Ba2HfNbSe6 (P4/mmm)

Ba2HfNbSe6 was derived from Sr2HfNbO6 (P4mm; itself made from SrHfO3 by substitution) by replacing O by Se, then replacing Sr by Ba.

VASP relaxed the cell in r2SCAN, with PBE PAW potentials (Se, Nb_sv, Ba_sv_GW, Hf_pv), a 520 eV cutoff, Gaussian smearing of 0.1 eV. A copy was also relaxed with PBEsol (GPAW) and the machine-learned potential MACE-MPA-0.

Computing times, on virtual CPUs of a shared Intel Xeon server
Method | k-points | One run
r2SCAN (VASP) | 7×7×3 | not given
PBEsol (GPAW) | 7×7×3 | 2.3 min on 2 CPUs
HSE06 (VASP) | 8×8×4 | not given
MACE-MPA-0 | n/a | under 1 s on 1 CPU
One run is the wall time to compute the 10-atom cell from scratch, at fixed geometry with those k-points, plus any analysis of its bands, orbitals and charges, which differs between methods. HSE06 (VASP) takes its exact exchange from every second k-point along each axis.

A machine-learned potential finds that this structure, once disturbed, distorts and gains at least 41 meV per atom. Optical values are for the mean permittivity over polarisations, from direct transitions, broadened by 0.1 eV or more, and lack excitons, local fields and phonons. They have a k-mesh of their own (10×10×4), which can leave them a few per cent off. Free electrons have Gaussian fillings of 0.2 eV here, and an assumed damping of 0.1 eV. In tests on known metals, the reflectance of orange or red light was typically 5 points off, but up to 30 in coloured ones such as copper and gold.

Formation energy (eV/atom): r2SCAN gives −1.629, PBEsol gives −1.384, MACE-MPA-0 gives −1.371
Volume per atom (Å³): r2SCAN gives 27.53, PBEsol gives 26.81, MACE-MPA-0 gives 27.79
Reflectance at 589 nm (%): r2SCAN gives 44.8, PBEsol gives 37.1
Refractive index at 589 nm: r2SCAN gives 3.03, PBEsol gives 2.31

It has no band gap in r2SCAN, and the states at the Fermi level are mainly Nb d and Se p. It has none in HSE06 either.

At 0 K, MACE-MPA-0 finds it unstable, with imaginary vibration at the zone centre (down to 73i cm⁻¹).

The crystal is tetragonal (P4/mmm). Its primitive cell in JSON:
{"lattice_angstrom": [[5.1652, 0.0, 0.0], [0.0, 5.1652, 0.0], [0.0, 0.0, 10.3193]], "species": ["Se", "Se", "Se", "Se", "Se", "Se", "Ba", "Ba", "Nb", "Hf"], "fractional": [[0.5, 0.0, 0.4944], [0.0, 0.5, 0.4944], [0.0, 0.0, 0.2467], [0.5, 0.0, 0.9944], [0.0, 0.5, 0.9944], [0.0, 0.0, 0.7421], [0.5, 0.5, 0.2448], [0.5, 0.5, 0.744], [0.0, 0.0, 0.4944], [0.0, 0.0, 0.9944]]}